Orthorhombic MgZnGeO4 from first principles

The starting structure is that of Zn2SiO4 (I-42d), with Si replaced by Ge and half of the Zn replaced by Mg in one ordered arrangement.

We optimised the atoms and lattice with plane-wave PBE in Quantum ESPRESSO, keeping the symmetry. We then ran the hybrid HSE06@PBE (GPAW) on the result. For comparison we relaxed it with the machine-learned potential MACE-MPA-0.

Computing times, on virtual CPUs of a shared server
Method | k-points | One run
PBE (Quantum ESPRESSO) | 5×5×5 | 2.1 min on 8 CPUs
HSE06@PBE (GPAW) | 3×3×3 | not given
MACE-MPA-0 | n/a | under 1 s on 1 CPU
One run is the wall time to compute the 14-atom cell from scratch, at fixed geometry with those k-points, plus any analysis of its bands, orbitals and charges, which differs between methods.

{"space_group": "I212121 (No. 24)", "abc_angstrom": [6.782, 7.136, 7.271], "angles": [90, 90, 90], "sites": [["O", "8d", 0.2716, 0.2914, 0.2667], ["O", "8d", 0.0166, 0.0125, 0.0458], ["Mg", "4b", 0.25, 0.8519, 0], ["Zn", "4c", 0, 0.25, 0.9022], ["Ge", "4a", 0.871, 0, 0.25]]}

Mg has 4 O at 1.98 to 1.99 Å; Zn has 4 O at 1.99 to 2.00 Å; Ge has 4 O at 1.78 to 1.79 Å.

Band gap (eV): PBE gives 2.52, HSE06@PBE gives 4.24
Formation energy (eV/atom): PBE gives −1.908, MACE-MPA-0 gives −2.076
Volume per atom (Å³): PBE gives 12.57, MACE-MPA-0 gives 12.63
Bulk modulus (GPa): MACE-MPA-0 gives 104

In PBE the gap is nearly direct; the valence edge is mainly O p.

At 0 K, MACE-MPA-0 finds no imaginary vibration at the zone centre.